Relaxed structures: K5Cl4I

One point defect at a time was put into K5Cl4I: Cl vacancy (site 1 of 2); Cl vacancy (site 2 of 2); K interstitial. The perfect cell has 30 atoms. Its lattice was held, and the atoms relaxed.

K5Cl4I (C2/m), relaxed in r2SCAN (VASP):
{"group": "C2/m", "cell": {"a": 7.894, "b": 4.557, "c": 18.816, "beta": 98.04}, "sites": [["Cl", "4i", 0.0951, 0.5, 0.7849], ["Cl", "4i", 0.1984, 0, 0.595], ["I", "2a", 0, 0, 0], ["K", "2d", 0, 0.5, 0.5], ["K", "4i", 0.1033, 0, 0.3101], ["K", "4i", 0.2066, 0.5, 0.12]]}

K5Cl4I (C2/m), relaxed in PBEsol (VASP):
{"group": "C2/m", "cell": {"a": 7.821, "b": 4.515, "c": 18.727, "beta": 98.0}, "sites": [["Cl", "4i", 0.0951, 0.5, 0.7851], ["Cl", "4i", 0.1984, 0, 0.595], ["I", "2a", 0, 0, 0], ["K", "2d", 0, 0.5, 0.5], ["K", "4i", 0.1032, 0, 0.31], ["K", "4i", 0.2066, 0.5, 0.1197]]}

A neutral Cl vacancy (site 1 of 2) in K5Cl4I (C2/m), 30-atom cell, spin-polarized, relaxed in r2SCAN (VASP):
29
Lattice="6.8362 -3.9469 0 6.8362 3.9469 0 -2.2787 1.3156 18.6308" pbc="T T T"
I 6.829 -3.942 0.027
I 4.557 -0.008 0.024
I 9.122 0.004 0.024
K 4.557 -2.631 2.263
K 2.279 1.316 2.256
K 6.836 1.315 2.256
Cl 2.277 -1.315 4.022
Cl 6.837 -1.315 4.023
Cl 4.558 2.631 4.023
K 0 0 5.783
K 4.557 0 5.783
K 9.115 0 5.783
Cl 4.557 -2.631 7.54
Cl 2.279 1.315 7.541
Cl 6.837 1.316 7.541
K 2.279 -1.316 9.303
K 6.836 -1.316 9.295
K 4.558 2.631 9.295
Cl -0.001 0 11.055
Cl 4.559 0 11.055
Cl 9.115 -0.001 11.055
K 4.58 -2.644 12.823
K 2.279 1.341 12.823
K 6.814 1.302 12.823
Cl 6.837 -1.316 14.613
Cl 4.558 2.631 14.613
K -0.031 0.018 16.417
K 4.587 0.016 16.416
K 9.116 -0.034 16.416

A neutral Cl vacancy (site 1 of 2) in K5Cl4I (C2/m), 30-atom cell, spin-polarized, relaxed in PBEsol (VASP):
29
Lattice="6.7729 -3.9103 0 6.7729 3.9103 0 -2.2576 1.3034 18.5443" pbc="T T T"
I 6.759 -3.902 0.027
I 4.516 -0.017 0.022
I 9.046 0.008 0.022
K 2.259 1.304 2.236
K 6.773 1.302 2.236
K 4.515 -2.606 2.252
Cl 2.254 -1.301 3.998
Cl 6.774 -1.304 3.999
Cl 4.516 2.606 3.999
K 0 0 5.751
K 4.514 0.001 5.75
K 9.029 0.001 5.75
Cl 4.514 -2.606 7.5
Cl 2.257 1.304 7.501
Cl 6.772 1.303 7.501
K 6.773 -1.304 9.249
K 4.515 2.607 9.249
K 2.257 -1.303 9.258
Cl 0.005 -0.003 11.01
Cl 4.511 -0.003 11.009
Cl 9.031 0.005 11.009
K 4.548 -2.626 12.764
K 2.258 1.341 12.763
K 6.74 1.284 12.763
Cl 6.774 -1.304 14.555
Cl 4.516 2.606 14.555
K -0.041 0.024 16.353
K 4.557 0.022 16.353
K 9.032 -0.047 16.353

A neutral Cl vacancy (site 2 of 2) in K5Cl4I (C2/m), 30-atom cell, spin-polarized, relaxed in r2SCAN (VASP):
29
Lattice="6.8362 -3.9469 0 6.8362 3.9469 0 -2.2787 1.3156 18.6308" pbc="T T T"
I 0.001 -0.001 0.008
I 4.556 -0.001 0.009
I 9.115 0.001 0.009
K 4.558 -2.632 2.239
K 2.278 1.316 2.239
K 6.836 1.316 2.239
Cl 2.278 -1.315 4.003
Cl 6.836 -1.316 4.004
Cl 4.558 2.632 4.004
K 0 0 5.77
K 4.557 0 5.761
K 9.115 0 5.761
Cl 4.556 -2.631 7.523
Cl 2.28 1.316 7.523
Cl 6.836 1.314 7.523
K 2.301 -1.328 9.29
K 6.836 -1.29 9.29
K 4.535 2.618 9.29
Cl 4.557 0 11.082
Cl 9.115 0 11.082
K 4.535 -2.618 12.874
K 2.301 1.328 12.874
K 6.836 1.29 12.874
Cl 2.28 -1.316 14.644
Cl 6.836 -1.314 14.643
Cl 4.556 2.63 14.643
K 0 0 16.404
K 4.558 0 16.412
K 9.115 0 16.412

A neutral Cl vacancy (site 2 of 2) in K5Cl4I (C2/m), 30-atom cell, spin-polarized, relaxed in PBEsol (VASP):
29
Lattice="6.7729 -3.9103 0 6.7729 3.9103 0 -2.2576 1.3034 18.5443" pbc="T T T"
I 0.001 -0.001 0.009
I 4.514 -0.001 0.009
I 9.031 0.001 0.009
K 4.516 -2.607 2.222
K 2.257 1.304 2.222
K 6.773 1.304 2.222
Cl 2.258 -1.303 3.979
Cl 6.773 -1.303 3.98
Cl 4.515 2.607 3.98
K 0 0 5.739
K 4.515 0 5.73
K 9.03 0 5.73
Cl 4.519 -2.609 7.49
Cl 2.253 1.302 7.491
Cl 6.772 1.308 7.491
K 2.29 -1.322 9.243
K 6.773 -1.266 9.243
K 4.483 2.588 9.243
Cl 4.516 0 11.033
Cl 9.031 0 11.033
K 4.484 -2.589 12.821
K 2.29 1.321 12.821
K 6.773 1.267 12.821
Cl 2.254 -1.301 14.578
Cl 6.773 -1.308 14.576
Cl 4.519 2.609 14.576
K 0 0 16.333
K 4.515 0 16.343
K 9.03 0 16.343

A neutral K interstitial in K5Cl4I (C2/m), 30-atom cell, spin-polarized, relaxed in r2SCAN (VASP):
31
Lattice="6.8362 -3.9469 0 6.8362 3.9469 0 -2.2787 1.3156 18.6308" pbc="T T T"
K 4.562 2.629 1.437
K 4.561 -2.032 2.434
K 1.762 1.013 2.434
K 7.355 1.016 2.435
Cl 6.84 -1.314 4.34
Cl 4.543 2.64 4.324
Cl 9.115 2.627 4.34
K 4.555 0.036 6.021
K 9.14 -0.014 6.03
K 6.804 3.931 6.021
Cl 4.557 -2.617 7.706
Cl 2.266 1.309 7.706
Cl 6.842 1.312 7.707
K 2.278 -1.315 9.37
K 6.835 -1.315 9.37
K 4.555 2.632 9.365
Cl 4.557 0.003 11.051
Cl 9.117 -0.001 11.05
Cl 6.834 3.946 11.051
K 4.56 -2.63 12.705
K 2.279 1.313 12.705
K 6.836 1.316 12.705
Cl 6.846 -1.312 14.398
Cl 4.551 2.635 14.399
Cl 9.116 2.621 14.398
K 0.002 -0.002 16.055
K 4.56 -0.001 16.055
K 9.116 -0.001 16.065
I 4.632 -2.593 18.278
I 2.283 1.232 18.278
I 6.767 1.356 18.287

A neutral K interstitial in K5Cl4I (C2/m), 30-atom cell, spin-polarized, relaxed in PBEsol (VASP):
31
Lattice="6.7729 -3.9103 0 6.7729 3.9103 0 -2.2576 1.3034 18.5443" pbc="T T T"
K 4.516 2.607 1.389
K 4.513 -2.003 2.431
K 1.733 1.003 2.431
K 7.295 1.002 2.429
Cl 6.771 -1.301 4.317
Cl 4.51 2.61 4.26
Cl 9.028 2.607 4.317
K 4.513 0.043 5.988
K 9.063 -0.019 5.991
K 6.734 3.891 5.988
Cl 4.514 -2.596 7.664
Cl 2.248 1.299 7.664
Cl 6.779 1.3 7.665
K 2.257 -1.304 9.324
K 6.773 -1.303 9.324
K 4.515 2.607 9.327
Cl 0 -0.001 11.003
Cl 4.516 0 11.003
Cl 9.032 -0.001 11
K 4.518 -2.607 12.653
K 2.259 1.301 12.653
K 6.773 1.303 12.652
Cl 6.785 -1.299 14.341
Cl 4.508 2.611 14.341
Cl 9.032 2.594 14.341
K 0.003 -0.001 15.987
K 4.517 -0.002 15.987
K 9.033 -0.001 16.008
I 4.606 -2.56 18.205
I 2.262 1.202 18.205
I 6.686 1.354 18.205
